La3CrO6 (Cmc21)

The starting structure is that of Gd3FeO6 (Cmc21), with Fe replaced by Cr, and Gd replaced by La.

Method
VASP relaxed the atoms and the lattice in PBE+U, with PBE PAW potentials (O, Cr_pv, La), a 520 eV cutoff, Gaussian smearing of 0.05 eV, U = 3.7 eV on Cr d and 3×3×4 k-points along the computed cell's own vectors. r2SCAN was run once at that geometry, with no U, from the same starting spins. Its potential for Cr has the 3p shell in the core. The spins are collinear and spin–orbit coupling is left out, so no moment has an orbital part. An atom's moment is the part within a sphere round it, so the atoms' moments needn't add up to the cell's. In a test, such moments on V to Ni lay typically 0.2 to 0.4 μB from measured ordered moments. In a test, a search of spin orders like the one below ended with antiparallel spins for three in four known antiferromagnets, and with parallel ones for seven in eight ferromagnets.

Computing times, on virtual CPUs of a shared server
Method | k-points | Work | Runs | Total CPU time
PBE+U (VASP) | 3×3×4 | 1 cell of 20 atoms, relaxed | 3 | 86 min
r2SCAN (VASP) | 3×3×4 | 1 cell of 20 atoms, fixed geometry | 1 | 77 min
A total includes any relaxation, mostly from another method's geometry, and further runs for band edges, spin states, other properties or references, whose cells and meshes can differ.

The PBE+U formation energy is against the pure elements, each relaxed by the same method but with no U on Cr. It includes the fitted corrections of Wang et al. (2021) that the Materials Project uses: −0.687 eV for each O and −1.999 eV for each Cr. In a test on known compounds, such values lay typically 0.05 eV per atom from measured enthalpies, and over 0.18 in one case of ten. It doesn't show whether the crystal is stable against other compounds.

Structure
The crystal is orthorhombic, Cmc21 (No. 36), with a = 9.439 Å, b = 11.864 Å, c = 5.788 Å. These and the sites are of the conventional cell, and the computed one has 20 atoms.

Element | Site | Position | Spin moment in PBE+U (μB) | Spin moment in r2SCAN (μB)
O | 8b | 0.1591, 0.0111, 0.7698 | 0.00 | 0.00
O | 8b | 0.1511, 0.2416, 0.2390 | 0.00 | 0.02
O | 4a | 0, 0.4515, 0.2485 | 0.01 | 0.03
O | 4a | 0, 0.7151, 0.2393 | −0.02 | 0.00
Cr | 4a | 0, 0.3117, 0.0722 | 2.85 | 2.73
La | 8b | 0.3046, 0.1085, 0.0340 | 0.01 | 0.02
La | 4a | 0, 0.1045, 0.4985 | 0.01 | 0.01

Results
Property | Method and value
Net spin moment of the 20-atom cell | PBE+U gives 6.00 μB, r2SCAN gives 6.00 μB
Formation energy | PBE+U gives −3.422 eV/atom
Volume | PBE+U gives 16.20 Å³ per atom

In PBE+U the state given has parallel spins, and a gap at the computed k-points. Its spins started with sizes of 4 μB on Cr. The crystal was first relaxed from a start with parallel spins, and one other pattern of signs was then tried at that geometry. The first state is the one given. The other had antiparallel spins that cancel, and lay 2 meV per atom of Cr above it. So small a difference leaves the true order open. The relaxation kept the symmetry of the atoms and their starting spins. Any distortions of under 0.02 Å were then averaged out.